AgMg2GaSe2S2 (Pmn21)

This crystal was derived from AgCd2GaS4 (Pmn21) by replacing Cd by Mg, then replacing 50% of the S by Se in an ordered pattern.

Structure relaxed by r2SCAN in the program VASP. Also run on that structure: the hybrid HSE06@PBE (GPAW). Relaxed separately: PBEsol (VASP).

Computing times, on virtual CPUs of a shared AMD EPYC server
Method | k-points | One run
r2SCAN (VASP) | 3×4×4 | not given
r2SCAN (GPAW) | 3×4×4 | 45 min on 8 CPUs
PBEsol (VASP) | 3×4×4 | not given
mBJ (VASP) | 3×4×4 | not given
HSE06@PBE (GPAW) | 2×2×2 | 3.7 min on 4 CPUs
One run is the wall time to compute the 16-atom cell from scratch, at fixed geometry with those k-points, plus any analysis of its bands, orbitals and charges, which differs between methods.

The formation energy's elemental references include the S8 molecule.

Property | Method and value
Band gap (eV) | r2SCAN gives 2.38, HSE06@PBE gives 2.90, PBEsol gives 1.79
Formation energy (eV/atom) | r2SCAN gives −1.075, PBEsol gives −0.891
Volume per atom (Å³) | r2SCAN gives 23.77, PBEsol gives 23.44
Harmonic-mean electron mass (m_e) | r2SCAN gives 0.207, PBEsol gives 0.171
Harmonic-mean hole mass (m_e) | r2SCAN gives 1.00, PBEsol gives 0.92

In r2SCAN the gap is nearly direct; the valence edge is mainly Se p and Ag d; the conduction edge is mainly Se s, Ga s and S s.

At 0 K, the machine-learned potential PET-MAD-S 1.6 finds no imaginary vibration in a supercell of 64 atoms.

data_AgMg2GaSe2S2
_symmetry_space_group_name_H-M 'Pmn21'
_symmetry_Int_Tables_number 31
_cell_length_a 8.261
_cell_length_b 6.933
_cell_length_c 6.641
_cell_angle_alpha 90
_cell_angle_beta 90
_cell_angle_gamma 90
loop_
_atom_site_label
_atom_site_fract_x
_atom_site_fract_y
_atom_site_fract_z
S1 0 0.3577 0.9093
S2 0 0.6891 0.3597
Se1 0.2621 0.172 0.3871
Ga1 0 0.6721 0.015
Ag1 0 0.3559 0.5272
Mg1 0.2484 0.1836 0.9994

Mg has 2 S at 2.44 to 2.45 and 2 Se at 2.58 Å; Ga has 2 S at 2.29 and 2 Se at 2.40 Å; Ag has 2 S at 2.54 to 2.56 and 2 Se at 2.68 Å.